Relaxed structures: NbW3

In NbW3, every W atom was replaced by Fe or Ta. Each began in the structure of NbW3, and the atoms and the lattice relaxed within its symmetry.

NbFe3 (Fm-3m), spin-polarized, relaxed in PBEsol (GPAW):
{"group": "Fm-3m", "cell": {"a": 5.833}, "sites": [["Fe", "4a", 0, 0, 0], ["Fe", "8c", 0.25, 0.25, 0.25], ["Nb", "4b", 0, 0, 0.5]]}

NbFe3 (Fm-3m), spin-polarized, relaxed in PBE (VASP):
{"group": "Fm-3m", "cell": {"a": 5.895}, "sites": [["Fe", "4a", 0, 0, 0], ["Fe", "8c", 0.25, 0.25, 0.25], ["Nb", "4b", 0, 0, 0.5]]}

NbFe3 (Fm-3m), spin-polarized, relaxed in r2SCAN (VASP):
{"group": "Fm-3m", "cell": {"a": 5.93}, "sites": [["Fe", "4a", 0, 0, 0], ["Fe", "8c", 0.25, 0.25, 0.25], ["Nb", "4b", 0, 0, 0.5]]}

NbFe3 (Fm-3m), held on the lattice of NbW3, spin-polarized, relaxed in PBEsol (GPAW):
{"group": "Fm-3m", "cell": {"a": 6.354}, "sites": [["Fe", "4a", 0, 0, 0], ["Fe", "8c", 0.25, 0.25, 0.25], ["Nb", "4b", 0, 0, 0.5]]}

NbFe3 (Fm-3m), held on the lattice of NbW3, spin-polarized, relaxed in PBE (VASP):
{"group": "Fm-3m", "cell": {"a": 6.419}, "sites": [["Fe", "4a", 0, 0, 0], ["Fe", "8c", 0.25, 0.25, 0.25], ["Nb", "4b", 0, 0, 0.5]]}

NbFe3 (Fm-3m), held on the lattice of NbW3, spin-polarized, relaxed in r2SCAN (VASP):
{"group": "Fm-3m", "cell": {"a": 6.396}, "sites": [["Fe", "4a", 0, 0, 0], ["Fe", "8c", 0.25, 0.25, 0.25], ["Nb", "4b", 0, 0, 0.5]]}
